Relaxed structures: Pt3Ge2

In Pt3Ge2, one Ge atom in 12 (7-fold site) was replaced by As or Sn. All runs used one cell of 30 atoms, in which the atoms and the lattice relaxed.

Pt3Ge2 (Cmcm), relaxed in r2SCAN:
{"group": "Cmcm", "cell": {"a": 3.504, "b": 12.221, "c": 7.57}, "sites": [["Ge", "4a", 0, 0, 0], ["Ge", "4c", 0, 0.2565, 0.25], ["Pt", "4c", 0, 0.466, 0.25], ["Pt", "8f", 0, 0.3397, 0.5592]]}

As substituting for Ge (7-fold site) in Pt3Ge2 (Cmcm), 1 in 12, relaxed in r2SCAN:
{"group": "Amm2", "cell": {"a": 7.553, "b": 10.554, "c": 12.237}, "sites": [["As", "2a", 0, 0, 0.5894], ["Ge", "2b", 0.5, 0, 0.0763], ["Ge", "4c", 0.2502, 0, 0.3323], ["Ge", "4d", 0, 0.1652, 0.0902], ["Ge", "4e", 0.5, 0.1671, 0.5771], ["Ge", "8f", 0.2502, 0.1675, 0.8343], ["Pt", "2a", 0, 0, 0.7989], ["Pt", "2b", 0.5, 0, 0.8671], ["Pt", "4c", 0.1904, 0, 0.993], ["Pt", "4c", 0.3104, 0, 0.6734], ["Pt", "4d", 0, 0.1674, 0.2995], ["Pt", "4e", 0.5, 0.1648, 0.3668], ["Pt", "8f", 0.1916, 0.1683, 0.4938], ["Pt", "8f", 0.3092, 0.166, 0.1728]]}

As substituting for Ge (7-fold site) in Pt3Ge2 (Cmcm), 1 in 12, relaxed in PBEsol:
{"group": "Amm2", "cell": {"a": 7.543, "b": 10.512, "c": 12.141}, "sites": [["As", "2a", 0, 0, 0.5892], ["Ge", "2b", 0.5, 0, 0.0764], ["Ge", "4c", 0.2496, 0, 0.3326], ["Ge", "4d", 0, 0.1653, 0.0901], ["Ge", "4e", 0.5, 0.1672, 0.5772], ["Ge", "8f", 0.2506, 0.1674, 0.834], ["Pt", "2a", 0, 0, 0.7992], ["Pt", "2b", 0.5, 0, 0.8663], ["Pt", "4c", 0.1909, 0, 0.9932], ["Pt", "4c", 0.3098, 0, 0.6729], ["Pt", "4d", 0, 0.1676, 0.3003], ["Pt", "4e", 0.5, 0.1649, 0.3663], ["Pt", "8f", 0.1919, 0.1679, 0.4943], ["Pt", "8f", 0.3087, 0.166, 0.1726]]}

Sn substituting for Ge (7-fold site) in Pt3Ge2 (Cmcm), 1 in 12, relaxed in r2SCAN:
{"group": "Amm2", "cell": {"a": 7.622, "b": 10.502, "c": 12.316}, "sites": [["Ge", "2b", 0.5, 0, 0.0774], ["Ge", "4c", 0.2518, 0, 0.3363], ["Ge", "4d", 0, 0.1634, 0.0924], ["Ge", "4e", 0.5, 0.1682, 0.5763], ["Ge", "8f", 0.2502, 0.1655, 0.8302], ["Pt", "2a", 0, 0, 0.8035], ["Pt", "2b", 0.5, 0, 0.8708], ["Pt", "4c", 0.1911, 0, 0.9949], ["Pt", "4c", 0.3145, 0, 0.6754], ["Pt", "4d", 0, 0.1644, 0.2996], ["Pt", "4e", 0.5, 0.1647, 0.3661], ["Pt", "8f", 0.1966, 0.1804, 0.4909], ["Pt", "8f", 0.3097, 0.165, 0.1744], ["Sn", "2a", 0, 0, 0.5839]]}

Sn substituting for Ge (7-fold site) in Pt3Ge2 (Cmcm), 1 in 12, relaxed in PBEsol:
{"group": "Amm2", "cell": {"a": 7.614, "b": 10.442, "c": 12.232}, "sites": [["Ge", "2b", 0.5, 0, 0.0764], ["Ge", "4c", 0.2526, 0, 0.3381], ["Ge", "4d", 0, 0.1627, 0.0931], ["Ge", "4e", 0.5, 0.1691, 0.5766], ["Ge", "8f", 0.2498, 0.1654, 0.8294], ["Pt", "2a", 0, 0, 0.8033], ["Pt", "2b", 0.5, 0, 0.8692], ["Pt", "4c", 0.1917, 0, 0.9945], ["Pt", "4c", 0.3143, 0, 0.6742], ["Pt", "4d", 0, 0.1635, 0.3008], ["Pt", "4e", 0.5, 0.1662, 0.3658], ["Pt", "8f", 0.1971, 0.1812, 0.4915], ["Pt", "8f", 0.3093, 0.1639, 0.1746], ["Sn", "2a", 0, 0, 0.5831]]}
